Relaxed structures: FeCo4

Films of FeCo4 with (110) faces were cut to different thicknesses. Each has the bulk's composition, and bare surfaces. Indices refer to the conventional cell of the ordered crystal (I4/mmm). On the cubic axes of the simpler crystal in which Fe and Co aren't told apart, (110) is of the type {100}. The in-plane lattice was held at the bulk's, and all atoms relaxed.

The (110) surface of FeCo4 (I4/mmm), 3.5 Å film, spin-polarized, relaxed in PBE (VASP):
10
Lattice="3.5272 0 0 -1.7636 8.8932 0 0 0 14.7636" pbc="T T F"
Fe 1.764 0 6.44
Co 0 1.754 6.601
Co 1.764 3.551 6.592
Co 0 5.342 6.592
Co 1.764 7.139 6.601
Co 1.764 1.754 8.162
Co 0 3.551 8.171
Co 1.764 5.342 8.171
Co 0 7.139 8.162
Fe 0 0 8.324

The (110) surface of FeCo4 (I4/mmm), 5.3 Å film, spin-polarized, relaxed in PBE (VASP):
15
Lattice="3.5272 0 0 -1.7636 8.8932 0 0 0 16.5271" pbc="T T F"
Fe 1.764 0 6.496
Co 0 1.804 6.547
Co 1.764 7.09 6.547
Co 1.764 3.561 6.557
Co 0 5.332 6.557
Fe 0 0 8.264
Co 1.764 1.824 8.264
Co 0 3.553 8.264
Co 1.764 5.34 8.264
Co 0 7.069 8.264
Fe 1.764 0 10.032
Co 0 1.804 9.981
Co 1.764 3.561 9.97
Co 0 5.332 9.97
Co 1.764 7.09 9.981

The (110) surface of FeCo4 (I4/mmm), 7.1 Å film, spin-polarized, relaxed in PBE (VASP):
20
Lattice="3.5272 0 0 -1.7636 8.8932 0 0 0 18.2907" pbc="T T F"
Fe 1.764 0 6.478
Co 0 1.802 6.56
Co 1.764 3.56 6.562
Co 0 5.333 6.562
Co 1.764 7.092 6.56
Fe 0 0 8.266
Co 1.764 1.832 8.253
Co 0 3.554 8.25
Co 1.764 5.339 8.25
Co 0 7.061 8.253
Fe 1.764 0 10.025
Co 0 1.832 10.038
Co 1.764 3.554 10.04
Co 0 5.339 10.04
Co 1.764 7.061 10.038
Co 1.764 1.802 11.731
Co 0 3.56 11.728
Co 1.764 5.333 11.728
Co 0 7.092 11.731
Fe 0 0 11.813
